Computed properties of Ta4CBr (P4mm)

This crystal was modelled from Ta4NBr (P4mm; itself made from Ta2Se by substitution) by replacing N by C.

Method
The geometry is from PBE (Quantum ESPRESSO, 50 Ry cutoff) under symmetry constraints. Values from the machine-learned potential MACE-MPA-0 follow a separate relaxation.

Computing times, on virtual CPUs of a shared server
Method | k-points | One run
PBE (Quantum ESPRESSO) | 11×11×4 | 1.9 min on 4 CPUs
SCAN (VASP) | 11×11×4 | not given
MACE-MPA-0 | n/a | under 1 s on 1 CPU
One run is the wall time to compute the 6-atom cell from scratch, at fixed geometry with those k-points, plus any analysis of its bands, orbitals and charges, which differs between methods.

A machine-learned potential finds that this structure, once disturbed, distorts and gains at least 53 meV per atom. The density of states is a broadened average over interpolated bands, and can be 20% or more from the value at the Fermi level itself. The formation energy's elemental references include the Br2 molecule and diamond-cubic C.

Structure
The crystal is tetragonal (P4mm). Its primitive cell in JSON:
{"lattice_angstrom": [[3.2076, 0.0, 0.0], [0.0, 3.2076, 0.0], [0.0, 0.0, 10.0987]], "species": ["C", "Br", "Ta", "Ta", "Ta", "Ta"], "fractional": [[0.0, 0.0, 0.6846], [0.5, 0.5, 0.4235], [0.5, 0.5, 0.6969], [0.0, 0.0, 0.2258], [0.0, 0.0, 0.9056], [0.5, 0.5, 0.0636]]}

Stability
At 0 K, MACE-MPA-0 finds no imaginary vibration in a supercell of 24 atoms.

Properties
Property | PBE | MACE-MPA-0
Formation energy (eV/atom) | −0.044 | −0.093
Volume per atom (Å³) | 17.32 | 17.00
Bulk modulus (GPa) | n/a | 117
Density of states at E_F (states/eV per atom) | 0.75 | n/a

It has no band gap in PBE, and the states at the Fermi level are mainly Ta d.